Computed properties of Ti7Nb2 (P-6m2)

The starting structure is that of Ti (P6/mmm), with 2/9 of the Ti replaced by Nb in one ordered arrangement.

Structure relaxed by PBE in the program VASP. Relaxed separately: the machine-learned potential PET-OMat-S.

Computing times, on virtual CPUs of a shared server
Method | k-points | One run
PBE (VASP) | 8×8×4 | 3.8 min on 1 CPU
PET-OMat-S | n/a | under 1 s on 1 CPU
One run is the wall time to compute the 9-atom cell from scratch, at fixed geometry with those k-points, plus any analysis of its bands, orbitals and charges, which differs between methods.

A machine-learned potential finds that this structure, once disturbed, distorts and gains at least 5 meV per atom. The density of states is a broadened average over interpolated bands, and can be 20% or more from the value at the Fermi level itself. The k-mesh alone can make changes of about 3% in the density of states, so its trend here is hardly resolved.

The crystal is hexagonal (P-6m2). Its primitive cell in JSON:
{"lattice_angstrom": [[0.0, 2.3179, -4.0147], [0.0, 2.3179, 4.0147], [8.4006, 0.0, 0.0]], "species": ["Ti", "Ti", "Ti", "Ti", "Ti", "Ti", "Ti", "Nb", "Nb"], "fractional": [[0.6667, 0.3333, 0.6652], [0.3333, 0.6667, 0.8336], [0.6667, 0.3333, 0.0], [0.3333, 0.6667, 0.1664], [0.6667, 0.3333, 0.3348], [0.0, 0.0, 0.5], [0.3333, 0.6667, 0.5], [0.0, 0.0, 0.8328], [0.0, 0.0, 0.1672]]}

Method | Formation energy (eV/atom) | Volume per atom (Å³) | Bulk modulus (GPa) | Density of states at E_F (states/eV per atom)
PBE | 0.040 | 17.37 | n/a | 1.30
PET-OMat-S | 0.045 | 17.49 | 118 | n/a

It has no band gap in PBE, and the states at the Fermi level are mainly Ti d.

At 0 K, PET-OMat-S finds it unstable, with imaginary vibration at the zone centre (down to 89i cm⁻¹). In PBE it is unstable against its elements.